Computed properties of NaSrPb3B3N6 (R-3m)

This crystal was modelled from NaSr4B3N6 (Im-3m) by replacing 75% of the Sr by Pb in an ordered pattern.

Our DFT code relaxed the cell in r2SCAN, with our DFT code's soft PAW datasets, plane waves to 500 eV, Gaussian smearing of 0.1 eV. A copy was also relaxed with the hybrid HSE06 (our DFT code) and PBEsol (our DFT code).

Computing times, on virtual CPUs of a shared AMD EPYC server
Method | k-points | One run
r2SCAN (our DFT code) | 6×6×6 | 82 s on 1 CPU
PBEsol (our DFT code) | 6×6×6 | 43 s on 1 CPU
SCAN (VASP) | 6×6×6 | not given
mTASK (VASP) | 6×6×6 | not given
HSE06 (our DFT code) | 6×6×6 | 50 s on 8 CPUs
One run is the wall time to compute the 14-atom cell from scratch, at fixed geometry with those k-points, plus any analysis of its bands, orbitals and charges, which differs between methods.

A machine-learned potential finds that this structure, once disturbed, distorts and gains at least 29 meV per atom. Spin-orbit coupling is left out of the properties listed below, though the crystal holds Pb.

Band gap (eV): r2SCAN gives 0.47, HSE06 gives 0.76, PBEsol gives 0.18
Formation energy (eV/atom): r2SCAN gives −0.447, HSE06 gives −0.280, PBEsol gives −0.348
Volume per atom (Å³): r2SCAN gives 15.46, HSE06 gives 15.46, PBEsol gives 15.16
Bulk modulus (GPa): r2SCAN gives 81, HSE06 gives 80, PBEsol gives 82
Harmonic-mean electron mass (m_e): r2SCAN gives 0.378, HSE06 gives 0.353

In r2SCAN the gap is indirect; the valence edge is mainly N p; the conduction edge is mainly Pb p. mTASK in the program VASP disagrees on the band gap, giving 1.11 eV.

At 0 K, PBEsol finds it unstable, with imaginary vibration at the zone centre (down to 176i cm⁻¹).

data_NaSrPb3B3N6
_symmetry_space_group_name_H-M 'R-3m'
_symmetry_Int_Tables_number 166
_cell_length_a 10.715
_cell_length_b 10.715
_cell_length_c 6.529
_cell_angle_alpha 90
_cell_angle_beta 90
_cell_angle_gamma 120
loop_
_atom_site_label
_atom_site_fract_x
_atom_site_fract_y
_atom_site_fract_z
B1 0 0.5 0
N1 0.1063 0.2125 0.2207
Na1 0 0 0
Pb1 0 0.5 0.5
Sr1 0 0 0.5